Computed properties of Nb3AuN (Pm-3m)

The starting structure is a calculated one from the Open Quantum Materials Database.

Our DFT code relaxed the cell in r2SCAN, with our DFT code's soft PAW datasets, plane waves to 500 eV, Gaussian smearing of 0.1 eV. A copy was also relaxed with PBEsol (our DFT code).

Computing times, on virtual CPUs of a shared AMD EPYC server
Method | k-points | One run
r2SCAN (our DFT code) | 8×8×8 | 19 s on 1 CPU
r2SCAN (VASP) | 8×8×8 | not given
PBEsol (our DFT code) | 8×8×8 | 13 s on 1 CPU
rMS-RPBEl (VASP) | 8×8×8 | not given
r2SCAN+D3(BJ)-ATM+SOC (our DFT code) | 8×8×8 | 20 s on 1 CPU
HSE06 (our DFT code) | 7×7×7 | 38 s on 2 CPUs
PBEsol+DMFT (w2dynamics) | 16×16×16 | not given
One run is the wall time to compute the 5-atom cell from scratch, at fixed geometry with those k-points, plus any analysis of its bands, orbitals and charges, which differs between methods. DMFT's k-points and times are for primitive cells, which can have fewer atoms, and one run covers its bands and all the iterations of its loop.

The plasma energy is the unscreened one, from the bands' slopes on the Fermi surface, which was sampled on a fine grid of its own, and not on the k-mesh. It is not the plasmon's energy, which is shifted by transitions between bands. Among metals that have been measured, Drude fits to optical data mostly come within 10% of such values for simple and noble metals. They are up to about 40% lower for transition metals and their compounds, and lower still for strongly correlated ones. Spin-orbit coupling can matter with Au: in tests on metals with 5d elements, it lowered the plasma energy by 5% typically and 17% at most. The product ρλ of resistivity and mean free path follows from the Fermi surface alone, which was sampled on a fine grid of its own, and not on the k-mesh. It assumes one mean free path λ for all electrons, and gives neither ρ nor λ by itself. The smaller it is, the less resistivity a thin film's or wire's surfaces add. As a guide to real films it is rough: among metals that have been measured, fits to resistivity against thickness match it for some, and are larger for most, at times tenfold. Spin-orbit coupling can matter with Au: in tests on W and Pt, it raised ρλ by 10 to 25%.

The crystal is cubic, Pm-3m (No. 221), with a = 4.241 Å. Its sites are N 1b (1/2, 1/2, 1/2); Nb 3c (0, 1/2, 1/2); Au 1a (0, 0, 0).

Method | Formation energy (eV/atom) | Volume per atom (Å³) | Drude plasma energy (mean over directions), in eV | Resistivity times mean free path, ρλ (mean over directions), in 10⁻¹⁶ Ω m²
r2SCAN | −0.615 | 15.26 | 4.59 | 8.77
PBEsol | −0.657 | 14.94 | 4.70 | 8.42

It has no band gap in r2SCAN, and the states at the Fermi level are mainly Nb d. It has none in HSE06 either. Dynamical mean-field theory (PBEsol+DMFT in w2dynamics; U = 3.1 eV and J = 0.48 eV on Nb d; a static U of 6 eV on N p) describes the paramagnet at 600 K. Such results depend on U and J, and some true Mott insulators stay metals. The paramagnet is a Fermi liquid. It has a mass enhancement of 1.1 and no large unscreened d moment.

At 0 K, PBEsol finds an imaginary vibration in a supercell of 1080 atoms, which may only come from too few k-points.